Relaxed structures: Ti5FeN6

Films of Ti5FeN6 with (010) faces were cut to different thicknesses. Each has the bulk's composition, and bare surfaces. Indices refer to the conventional cell of the ordered crystal (C2/m). On the cubic axes of the simpler crystal in which Ti and Fe aren't told apart, (010) is of the type {110}. The in-plane lattice was held at the bulk's, and all atoms relaxed.

Ti5FeN6 (C2/m), spin-polarized, not the ground state, relaxed in PBEsol:
{"group": "C2/m", "cell": {"a": 5.145, "b": 8.904, "c": 5.14, "beta": 109.46}, "sites": [["Fe", "2a", 0, 0, 0], ["N", "4i", 0.2456, 0.5, 0.2515], ["N", "8j", 0.2458, 0.3305, 0.7457], ["Ti", "2d", 0, 0.5, 0.5], ["Ti", "4g", 0, 0.334, 0], ["Ti", "4h", 0, 0.1617, 0.5]]}

The (010) surface of Ti5FeN6 (C2/m), 4.5 Å film, spin-polarized, not the ground state, relaxed in r2SCAN:
12
Lattice="5.184 -0.0016 0 -1.7297 4.8869 0 0 0 16.0181" pbc="T T F"
N 3.452 1.216 6.544
N 0.002 3.669 6.544
Ti 0 0 6.688
Ti 1.727 2.443 6.688
Ti 2.592 -0.001 8.009
N 0.911 1.188 8.009
Fe -0.865 2.443 8.009
N 2.543 3.697 8.009
Ti 0 0 9.33
Ti 1.727 2.443 9.33
N 3.452 1.216 9.474
N 0.002 3.669 9.474

The (010) surface of Ti5FeN6 (C2/m), 4.5 Å film, spin-polarized, not the ground state, relaxed in PBEsol:
12
Lattice="5.1403 -0.0003 0 -1.7139 4.8507 0 0 0 16.0181" pbc="T T F"
N 3.431 1.218 6.554
N -0.005 3.632 6.554
Ti 0 0 6.686
Ti 1.713 2.425 6.686
Ti 2.57 0 8.009
N 0.874 1.2 8.009
Fe -0.857 2.425 8.009
N 2.552 3.65 8.009
Ti 0 0 9.332
Ti 1.713 2.425 9.332
N 3.431 1.218 9.464
N -0.005 3.632 9.464

The (010) surface of Ti5FeN6 (C2/m), 8.9 Å film, spin-polarized, not the ground state, relaxed in r2SCAN:
24
Lattice="5.1843 -0.0014 0 -1.7297 4.8865 0 0 0 20.469" pbc="T T F"
N 3.419 1.17 6.48
N 0.036 3.715 6.48
Ti 0 0 6.674
Ti 1.727 2.443 6.664
Fe -0.865 2.443 7.728
Ti 2.592 -0.001 7.877
N 0.888 1.199 7.986
N 2.567 3.686 7.986
Ti 0 0 9.491
N 3.445 1.203 9.514
Ti 1.727 2.443 9.457
N 0.009 3.682 9.514
Ti 2.592 -0.001 11.012
N 0.874 1.238 10.955
Ti -0.865 2.443 10.978
N 2.581 3.647 10.955
N 3.431 1.243 12.483
N 0.023 3.642 12.483
Ti 1.727 2.443 12.592
Fe 0 0 12.741
Ti 2.592 -0.001 13.805
Ti -0.865 2.443 13.795
N 0.901 1.272 13.988
N 2.554 3.613 13.988

The (010) surface of Ti5FeN6 (C2/m), 8.9 Å film, spin-polarized, not the ground state, relaxed in PBEsol:
24
Lattice="5.1403 -0.0003 0 -1.7139 4.8507 0 0 0 20.469" pbc="T T F"
N 3.399 1.175 6.497
N 0.027 3.676 6.497
Ti 0 0 6.709
Ti 1.713 2.425 6.697
Fe -0.857 2.425 7.68
Ti 2.57 0 7.958
N 0.858 1.208 8.012
N 2.568 3.643 8.012
Ti 0 0 9.512
N 3.416 1.203 9.507
Ti 1.713 2.425 9.464
N 0.01 3.648 9.507
Ti 2.57 0 11.005
N 0.867 1.222 10.962
Ti -0.857 2.425 10.957
N 2.559 3.628 10.962
N 3.425 1.217 12.457
Ti 1.713 2.425 12.511
N 0.001 3.633 12.457
Fe 0 0 12.789
Ti 2.57 0 13.772
Ti -0.857 2.425 13.76
N 0.884 1.25 13.972
N 2.542 3.6 13.972

The (010) surface of Ti5FeN6 (C2/m), 13.4 Å film, spin-polarized, not the ground state, relaxed in r2SCAN:
36
Lattice="5.1843 -0.0014 0 -1.7297 4.8865 0 0 0 24.9198" pbc="T T F"
N 3.419 1.169 6.461
N 0.035 3.716 6.461
Ti 0 0 6.664
Ti 1.727 2.443 6.657
Fe -0.865 2.443 7.69
Ti 2.592 -0.001 7.856
N 0.884 1.204 7.965
N 2.571 3.681 7.965
Ti 1.727 2.443 9.442
Ti 0 0 9.467
N 3.445 1.202 9.508
N 0.009 3.683 9.508
N 0.879 1.241 10.947
N 2.576 3.644 10.947
Ti 2.592 -0.001 10.997
Ti -0.865 2.443 10.972
Fe 0 0 12.46
N 3.427 1.25 12.46
Ti 1.727 2.443 12.46
N 0.027 3.635 12.46
Ti 2.592 -0.001 13.922
Ti -0.865 2.443 13.948
N 0.879 1.241 13.972
N 2.576 3.644 13.972
N 3.445 1.202 15.411
N 0.009 3.683 15.411
Ti 0 0 15.453
Ti 1.727 2.443 15.478
N 0.884 1.204 16.955
N 2.571 3.681 16.955
Ti 2.592 -0.001 17.064
Fe -0.865 2.443 17.23
Ti 0 0 18.256
Ti 1.727 2.443 18.263
N 3.419 1.169 18.459
N 0.035 3.716 18.459

The (010) surface of Ti5FeN6 (C2/m), 13.4 Å film, spin-polarized, not the ground state, relaxed in PBEsol:
36
Lattice="5.1403 -0.0003 0 -1.7139 4.8507 0 0 0 24.9198" pbc="T T F"
N 3.399 1.175 6.492
N 0.028 3.676 6.492
Ti 0 0 6.709
Ti 1.713 2.425 6.699
Fe -0.857 2.425 7.67
Ti 2.57 0 7.947
N 0.854 1.21 8.005
N 2.573 3.641 8.005
Ti 0 0 9.504
N 3.42 1.198 9.519
Ti 1.713 2.425 9.463
N 0.006 3.652 9.519
Ti 2.57 0 11.014
N 0.874 1.23 10.961
Ti -0.857 2.425 10.974
N 2.552 3.62 10.961
Fe 0 0 12.46
N 3.405 1.237 12.46
Ti 1.713 2.425 12.46
N 0.022 3.613 12.46
Ti 2.57 0 13.906
Ti -0.857 2.425 13.946
N 0.874 1.23 13.959
N 2.552 3.62 13.959
Ti 0 0 15.415
N 3.42 1.198 15.401
N 0.006 3.652 15.401
Ti 1.713 2.425 15.457
N 0.854 1.21 16.915
N 2.573 3.641 16.915
Ti 2.57 0 16.972
Fe -0.857 2.425 17.249
Ti 0 0 18.211
Ti 1.713 2.425 18.221
N 3.399 1.175 18.427
N 0.028 3.676 18.427
